Computed properties of DyCo2BC (I4mm)

DyCo2BC was modelled from DyCo2B2 (I4/mmm) by replacing 50% of the B by C in an ordered pattern.

How was it computed?
The geometry is from PBEsol (our DFT code, 420 eV cutoff) under symmetry constraints. Single-point runs followed with the hybrid HSE06 (our DFT code).

Computing times, on virtual CPUs of a shared AMD EPYC server
Method | k-points | One run
PBEsol (our DFT code) | 11×11×11 | 45 s on 4 CPUs
r2SCAN (VASP) | 11×11×11 | not given
r2SCAN+SOC (VASP) | 11×11×11 | not given
HSE12 (our DFT code) | 10×10×10 | 7.5 min on 12 CPUs
HSE06 (our DFT code) | 10×10×10 | 6.7 min on 12 CPUs
PBEsol+DMFT (w2dynamics) | 16×16×16 | not given
One run is the wall time to compute the 5-atom cell from scratch, at fixed geometry with those k-points, plus any analysis of its bands, orbitals and charges, which differs between methods. DMFT's k-points and times are for primitive cells, which can have fewer atoms, and one run covers its bands and all the iterations of its loop.

The formation energy's elemental references include diamond-cubic C. PBEsol: Without U the 4f levels lie too near the Fermi level. HSE06: An open 4f shell can settle in one of several states, which need not be the lowest. HSE06 tends to make a metal's bands too wide and its moments too large, so a GGA is often nearer to measurement. The density of states is a broadened average over interpolated bands, and can be 20% or more from the value at the Fermi level itself. The spins were started parallel, and another order may lie lower.

Where are the atoms?
The crystal is tetragonal (I4mm). Its primitive cell in POSCAR format:
DyCo2BC
1.0
0 -3.4061 0
-3.4061 0 0
1.7031 1.7031 -4.7583
C B Co Dy
1 1 2 1
Direct
0.6513 0.6513 0.3026
0.3526 0.3526 0.7053
0.2465 0.7465 0.493
0.7465 0.2465 0.493
0.003 0.003 0.0061

What does the calculation predict?
Property | PBEsol | HSE06
Formation energy (eV/atom) | −0.452 | n/a
Spin moment per atom (μB) | 0.97 | 1.05
Volume per atom (Å³) | 11.04 | n/a
Density of states within 0.4 eV of E_F (states/eV per atom) | 1.22 | 0.24

It has no band gap in PBEsol, and the states at the Fermi level are mainly Dy f. It has none in HSE12 or HSE06 either. Dynamical mean-field theory (PBEsol+DMFT in w2dynamics; U = 7.3 eV and J = 0.88 eV on Co d; no 4f states) describes the paramagnet at 600 K. Such results depend on U and J. The paramagnet is a Fermi liquid. It has a mass enhancement of 1.1 and no large unscreened d moment.

What is known of its stability?
At 0 K, the machine-learned potential SevenNet-l3i5 finds no imaginary vibration in a supercell of 40 atoms.